Computed properties of V3MnGa2C2 (P-6m2)

This crystal was modelled from V3MnGa2C2 (P3m1) by rearranging the V and Mn atoms into a pattern of space group P-6m2.

How was it computed?
VASP relaxed the cell in r2SCAN, with PBE PAW potentials (C, V_sv, Mn_pv, Ga_d), a 520 eV cutoff, Gaussian smearing of 0.1 eV. A copy was also relaxed with PBEsol (GPAW).

Computing times, on virtual CPUs of a shared AMD EPYC server
Method | k-points | One run
r2SCAN (VASP) | 12×12×1 | not given
r2SCAN (GPAW) | 12×12×1 | 34 min on 8 CPUs
PBEsol (GPAW) | 12×12×1 | 15 min on 8 CPUs
PBEsol+DMFT (w2dynamics) | 14×14×2 | not given
One run is the wall time to compute the 16-atom cell from scratch, at fixed geometry with those k-points, plus any analysis of its bands, orbitals and charges, which differs between methods. DMFT's k-points and times are for primitive cells, which can have fewer atoms, and one run covers its bands and all the iterations of its loop.

r2SCAN tends to overstate a metal's moments. The formation energy's elemental references include diamond-cubic C and antiferromagnetic fcc Mn. The spins were started parallel, and another order may lie lower.

What does the calculation predict?
Property | Method and value
Formation energy (eV/atom) | r2SCAN gives −0.508, PBEsol gives −0.464
Spin moment per atom (μB) | r2SCAN gives 0.35, PBEsol gives 0.21
Volume per atom (Å³) | r2SCAN gives 11.75, PBEsol gives 11.49

It has no band gap in r2SCAN, and the states at the Fermi level are mainly V d. Dynamical mean-field theory (PBEsol+DMFT in w2dynamics; U = 6 eV and J = 0.76 eV on Mn d; U = 4.9 eV and J = 0.64 eV on V d) describes the paramagnet at 600 K. Such results depend on U and J. The paramagnet is a bad metal, in which d electrons of Mn scatter too strongly to form quasiparticles, so it has no mass enhancement. It has unscreened d moments of up to 1.7 μB.

What is known of its stability?
At 0 K, the machine-learned potential PET-OMat-S finds no imaginary vibration in a supercell of 64 atoms. In r2SCAN another ordering, of space group P-3m1, lies 6 meV/atom lower.

Where are the atoms?
data_V3MnGa2C2
_symmetry_space_group_name_H-M 'P-6m2'
_symmetry_Int_Tables_number 187
_cell_length_a 2.922
_cell_length_b 2.922
_cell_length_c 25.442
_cell_angle_alpha 90
_cell_angle_beta 90
_cell_angle_gamma 120
loop_
_atom_site_label
_atom_site_fract_x
_atom_site_fract_y
_atom_site_fract_z
C1 0.3333 0.6667 0.1257
C2 0.3333 0.6667 0.3748
V1 0.6667 0.3333 0.0822
V2 0.6667 0.3333 0.4174
V3 0 0 0.169
Mn1 0 0 0.332
Ga1 0.6667 0.3333 0.2509
Ga2 0 0 0
Ga3 0 0 0.5